Relaxed structures: CeCo3B2

In CeCo3B2, one Co atom in 18 was replaced by Al or Ni. All runs used one cell of 36 atoms, in which the atoms and the lattice relaxed.

Al substituting for Co in CeCo3B2 (P6/mmm), 1 in 18, relaxed in r2SCAN:
{"group": "C2", "cell": {"a": 12.97, "b": 8.756, "c": 7.808, "beta": 117.11}, "sites": [["Al", "2b", 0, 0.7421, 0.5], ["B", "4c", 0.0621, 0.5536, 0.362], ["B", "4c", 0.0628, 0.44, 0.8676], ["B", "4c", 0.0829, 0.0881, 0.9146], ["B", "4c", 0.0877, 0.9223, 0.4138], ["B", "4c", 0.2466, 0.0854, 0.7532], ["B", "4c", 0.2476, 0.9167, 0.2536], ["Ce", "4c", 0.0857, 0.758, 0.9303], ["Ce", "4c", 0.0862, 0.2422, 0.4215], ["Ce", "4c", 0.2395, 0.2532, 0.2417], ["Co", "2a", 0, 0.2521, 0], ["Co", "4c", 0.0837, 0.0029, 0.1653], ["Co", "4c", 0.0845, 0.9931, 0.6676], ["Co", "4c", 0.0954, 0.4976, 0.1465], ["Co", "4c", 0.0959, 0.5062, 0.6496], ["Co", "4c", 0.1614, 0.7475, 0.3307], ["Co", "4c", 0.1621, 0.2527, 0.8279], ["Co", "4c", 0.2464, 0.4993, 0.4962], ["Co", "4c", 0.2484, 0.5032, 0.9952]]}

Al substituting for Co in CeCo3B2 (P6/mmm), 1 in 18, relaxed in PBEsol:
{"group": "C2", "cell": {"a": 13.051, "b": 8.634, "c": 7.815, "beta": 118.23}, "sites": [["Al", "2b", 0, 0.7455, 0.5], ["B", "4c", 0.0627, 0.5561, 0.3641], ["B", "4c", 0.0631, 0.4376, 0.8712], ["B", "4c", 0.0854, 0.0858, 0.9228], ["B", "4c", 0.0965, 0.9269, 0.4309], ["B", "4c", 0.2413, 0.0814, 0.7407], ["B", "4c", 0.2467, 0.9159, 0.2479], ["Ce", "4c", 0.086, 0.2439, 0.4223], ["Ce", "4c", 0.0865, 0.7561, 0.9339], ["Ce", "4c", 0.2397, 0.2527, 0.2412], ["Co", "2a", 0, 0.2531, 0], ["Co", "4c", 0.0773, 0.9937, 0.6742], ["Co", "4c", 0.0807, 0.0021, 0.1703], ["Co", "4c", 0.0947, 0.506, 0.6522], ["Co", "4c", 0.0962, 0.4986, 0.1486], ["Co", "4c", 0.1619, 0.2517, 0.8301], ["Co", "4c", 0.1624, 0.7482, 0.3352], ["Co", "4c", 0.2413, 0.5012, 0.5022], ["Co", "4c", 0.2469, 0.5019, 0.9989]]}

Ni substituting for Co in CeCo3B2 (P6/mmm), 1 in 18, relaxed in r2SCAN:
{"group": "C2/m", "cell": {"a": 12.958, "b": 8.683, "c": 7.805, "beta": 117.07}, "sites": [["B", "8j", 0.0832, 0.1668, 0.9162], ["B", "8j", 0.0843, 0.3333, 0.4157], ["B", "8j", 0.2495, 0.168, 0.7499], ["Ce", "4i", 0.083, 0, 0.4174], ["Ce", "4i", 0.0832, 0.5, 0.9215], ["Ce", "4i", 0.2475, 0, 0.2482], ["Co", "2a", 0, 0, 0], ["Co", "4e", 0.25, 0.25, 0], ["Co", "4f", 0.25, 0.25, 0.5], ["Co", "4i", 0.167, 0, 0.8323], ["Co", "4i", 0.1684, 0.5, 0.3326], ["Co", "8j", 0.083, 0.2519, 0.6665], ["Co", "8j", 0.0831, 0.2497, 0.1669], ["Ni", "2d", 0, 0.5, 0.5]]}

Ni substituting for Co in CeCo3B2 (P6/mmm), 1 in 18, relaxed in PBEsol:
{"group": "C2/m", "cell": {"a": 12.974, "b": 8.599, "c": 7.788, "beta": 117.69}, "sites": [["B", "8j", 0.0834, 0.1665, 0.9166], ["B", "8j", 0.0842, 0.3332, 0.4163], ["B", "8j", 0.2497, 0.168, 0.7498], ["Ce", "4i", 0.0826, 0, 0.4179], ["Ce", "4i", 0.0829, 0.5, 0.9219], ["Ce", "4i", 0.2476, 0, 0.2481], ["Co", "2a", 0, 0, 0], ["Co", "4e", 0.25, 0.25, 0], ["Co", "4f", 0.25, 0.25, 0.5], ["Co", "4i", 0.1673, 0, 0.8325], ["Co", "4i", 0.1683, 0.5, 0.3332], ["Co", "8j", 0.083, 0.252, 0.6671], ["Co", "8j", 0.083, 0.2495, 0.1673], ["Ni", "2d", 0, 0.5, 0.5]]}
